Cu5Au5Sn2 (P2)

This crystal was derived from Au5Sn (R32) by making a 1 + 1 superlattice of Au and Cu (10-10) planes.

Our DFT code relaxed the cell in r2SCAN, with our DFT code's soft PAW datasets, plane waves to 500 eV, Gaussian smearing of 0.1 eV. A copy was also relaxed with the hybrid HSE06 (our DFT code), PBEsol (our DFT code) and the machine-learned potential SevenNet-0.

Computing times, on virtual CPUs of a shared AMD EPYC server
Method | k-points | One run
r2SCAN (our DFT code) | 7×6×4 | 2.4 min on 2 CPUs
r2SCAN (VASP) | 7×6×4 | not given
PBEsol (our DFT code) | 7×6×4 | 2.4 min on 2 CPUs
OFR2 (VASP) | 7×6×4 | not given
LAK (VASP) | 7×6×4 | not given
HSE06 (our DFT code) | 7×6×4 | 2.9 min on 16 CPUs
SevenNet-0 | n/a | under 1 s on 1 CPU
One run is the wall time to compute the 12-atom cell from scratch, at fixed geometry with those k-points, plus any analysis of its bands, orbitals and charges, which differs between methods.

HSE06 tends to make a metal's bands too wide and its moments too large, so a GGA is often nearer to measurement. The density of states is a broadened average over interpolated bands, and can be 20% or more from the value at the Fermi level itself. The k-mesh alone can make changes of about 3% in the density of states, so its trend here is hardly resolved.

data_Cu5Au5Sn2
_symmetry_space_group_name_H-M 'P2'
_symmetry_Int_Tables_number 3
_cell_length_a 5.405
_cell_length_b 4.711
_cell_length_c 7.489
_cell_angle_alpha 90
_cell_angle_beta 94.26
_cell_angle_gamma 90
loop_
_atom_site_label
_atom_site_fract_x
_atom_site_fract_y
_atom_site_fract_z
Sn1 0 0.9829 0.5
Sn2 0.5 0.4702 0
Cu1 0.6642 0.9884 0.1677
Au1 0.1704 0.4749 0.681
Cu2 0.3383 0.3523 0.3363
Au2 0.1758 0.8608 0.1554
Cu3 0 0.3417 0
Au3 0.5 0.8523 0.5

At 0 K, SevenNet-0 finds no imaginary vibration in a supercell of 48 atoms.

Property | r2SCAN | HSE06 | PBEsol | SevenNet-0
Formation energy (eV/atom) | −0.004 | −0.073 | −0.045 | −0.023
Volume per atom (Å³) | 15.85 | 16.06 | 15.51 | 16.42
Bulk modulus (GPa) | n/a | n/a | n/a | 118
Density of states within 0.4 eV of E_F (states/eV per atom) | 0.28 | 0.23 | 0.29 | n/a

It has no band gap in r2SCAN. It has none in HSE06 either.